Computed properties of ZnHgH3F (Amm2)

This crystal was modelled from MgHgH3F (Amm2; itself made from MgH2 by substitution) by replacing Mg by Zn.

The geometry is from PBE+D3(BJ) (420 eV cutoff) under symmetry constraints. Single-point runs followed with the hybrid HSE06 and r2SCAN.

Computing times, on virtual CPUs of a shared Intel Xeon (Granite Rapids) server
Method | k-points | One run
PBE+D3(BJ) | 13×8×8 | 26 s on 1 CPU
r2SCAN | 13×8×8 | 4 min on 1 CPU
HSE06 | 7×5×5 | 3.7 min on 1 CPU
One run is the wall time to compute the 6-atom cell from scratch, at fixed geometry with those k-points, plus any analysis of its bands, orbitals and charges, which differs between methods.

A machine-learned potential finds that this structure, once disturbed, distorts and gains at least 94 meV per atom. The HSE06 k-mesh misses a band edge, which was reached by a step of 0.40 eV along the PBE+D3(BJ) bands. Spin-orbit coupling is left out of the properties listed below, though the crystal holds Hg.

The crystal is orthorhombic (Amm2). Its primitive cell in POSCAR format:
ZnHgH3F
1.0
3.4032 0 0
0 3.1426 3.4762
0 -3.1426 3.4762
H F Zn Hg
3 1 1 1
Direct
0 0.7261 0.7261
0.5 0.776 0.2812
0.5 0.2812 0.776
0 0.2812 0.2812
0.5 0.474 0.474
0 0.9614 0.9614

Zn has 2 F at 2.17 and 2 H at 1.60 Å.

At 0 K, PBE+D3(BJ) finds a vibration that is very soft or unstable.

Property | Method and value
Band gap (eV) | PBE+D3(BJ) gives 1.45, HSE06 gives 2.46, r2SCAN gives 1.84
Formation energy (eV/atom) | PBE+D3(BJ) gives −0.207
Volume per atom (Å³) | PBE+D3(BJ) gives 12.39
Harmonic-mean electron mass (m_e) | PBE+D3(BJ) gives 0.349, r2SCAN gives 0.361
Harmonic-mean hole mass (m_e) | PBE+D3(BJ) gives 0.50, r2SCAN gives 0.51
Highest TO phonon at Γ (cm⁻¹) | PBE+D3(BJ) gives 1872

In PBE+D3(BJ) the gap is indirect.